Relaxed structures: TaVO5

Films of TaVO5 with (010) faces were cut to different thicknesses. Each has the bulk's composition, and bare surfaces. Indices refer to the conventional cell of the ordered crystal (P21/m). The in-plane lattice was held at the bulk's, and all atoms relaxed.

TaVO5 (P21/m), relaxed in PBEsol (VASP):
{"group": "P2_1/m", "cell": {"a": 3.897, "b": 3.718, "c": 12.394, "beta": 90.06}, "sites": [["O", "2e", 0.0001, 0.25, 0.5655], ["O", "2e", 0.0068, 0.75, 0.7672], ["O", "2e", 0.0095, 0.25, 0.9349], ["O", "2e", 0.492, 0.25, 0.3876], ["O", "2e", 0.4952, 0.25, 0.0921], ["Ta", "2e", 0.0239, 0.75, 0.6138], ["V", "2e", 0.0938, 0.75, 0.9079]]}

The (010) surface of TaVO5 (P21/m), 3.7 Å film, relaxed in PBEsol (VASP):
14
Lattice="12.3945 -0.0004 0 -0.0042 3.8968 0 0 0 14.8587" pbc="T T F"
O 7.537 1.91 6.326
O 0.524 3.721 6.338
O 5.496 3.864 6.36
O 11.136 1.851 6.53
Ta 7.531 0.001 6.789
V 11.176 0.28 6.96
O 9.429 3.81 6.989
O 2.962 0.087 7.869
V 1.214 3.617 7.898
Ta 4.859 3.895 8.07
O 1.255 2.045 8.328
O 6.895 0.032 8.498
O 11.866 0.175 8.521
O 4.853 1.987 8.533

The (010) surface of TaVO5 (P21/m), 5.6 Å film, relaxed in PBEsol (VASP):
21
Lattice="12.3945 -0.0004 0 -0.0042 3.8968 0 0 0 16.7175" pbc="T T F"
O 11.333 1.789 5.609
O 7.649 1.881 6.055
O 9.596 3.774 6.248
Ta 7.677 0.026 6.504
V 11.071 0.711 6.741
O 5.761 3.759 6.703
O 0.202 3.709 6.914
O 7.919 0.098 8.359
O 10.74 1.454 8.359
O 1.202 1.769 8.359
O 4.838 1.793 8.359
V 1.158 3.384 8.359
Ta 4.783 3.703 8.359
O 2.9 3.755 8.359
O 0.202 3.709 9.804
V 11.071 0.711 9.976
O 5.761 3.759 10.014
Ta 7.677 0.026 10.213
O 9.596 3.774 10.469
O 7.649 1.881 10.662
O 11.333 1.789 11.109

The (010) surface of TaVO5 (P21/m), 7.4 Å film, relaxed in PBEsol (VASP):
28
Lattice="12.3945 -0.0004 0 -0.0042 3.8968 0 0 0 18.5762" pbc="T T F"
O 7.457 1.898 6.14
O 5.482 3.823 6.394
O 0.424 3.785 6.485
O 9.379 3.8 6.464
Ta 7.465 0.018 6.577
O 11.065 1.873 6.62
V 11.08 0.278 6.894
O 2.882 3.826 7.938
V 1.14 3.516 8.079
Ta 4.774 3.818 8.131
O 1.1 1.908 8.208
O 4.837 1.895 8.338
O 7.132 0.021 8.399
O 11.413 0.025 8.571
O 0.977 3.871 10.006
O 7.553 2.001 10.239
O 5.258 3.875 10.178
Ta 7.616 0.079 10.445
O 11.29 1.988 10.368
V 11.25 0.38 10.497
O 9.508 0.071 10.638
V 1.31 3.619 11.683
O 1.325 2.023 11.956
Ta 4.925 3.879 12
O 3.011 0.096 12.112
O 11.966 0.112 12.091
O 6.908 0.073 12.182
O 4.933 1.998 12.436

The (010) surface of TaVO5 (P21/m), 9.3 Å film, relaxed in PBEsol (VASP):
35
Lattice="12.3945 -0.0004 0 -0.0042 3.8968 0 0 0 20.4349" pbc="T T F"
O 7.501 1.9 5.948
O 11.241 1.867 6.287
O 9.47 3.824 6.329
Ta 7.51 0.002 6.415
O 5.534 3.846 6.479
O 0.618 3.804 6.608
V 11.214 0.292 6.684
O 7.342 0.022 8.26
V 1.159 3.591 8.306
Ta 4.83 3.839 8.263
O 2.931 3.866 8.261
O 11.394 0.134 8.4
O 4.951 1.917 8.367
O 1.107 1.982 8.412
O 5.488 0 10.217
O 0.716 0.065 10.217
O 9.487 0.114 10.217
Ta 7.591 0.168 10.217
V 11.219 0.495 10.217
O 7.538 2.03 10.217
O 11.21 2.094 10.217
O 11.394 0.134 12.035
O 1.107 1.982 12.022
O 4.951 1.917 12.068
V 1.159 3.591 12.129
O 7.342 0.022 12.175
Ta 4.83 3.839 12.172
O 2.931 3.866 12.174
V 11.214 0.292 13.751
O 0.618 3.804 13.827
Ta 7.51 0.002 14.02
O 5.534 3.846 13.956
O 11.241 1.867 14.148
O 9.47 3.824 14.106
O 7.501 1.9 14.487
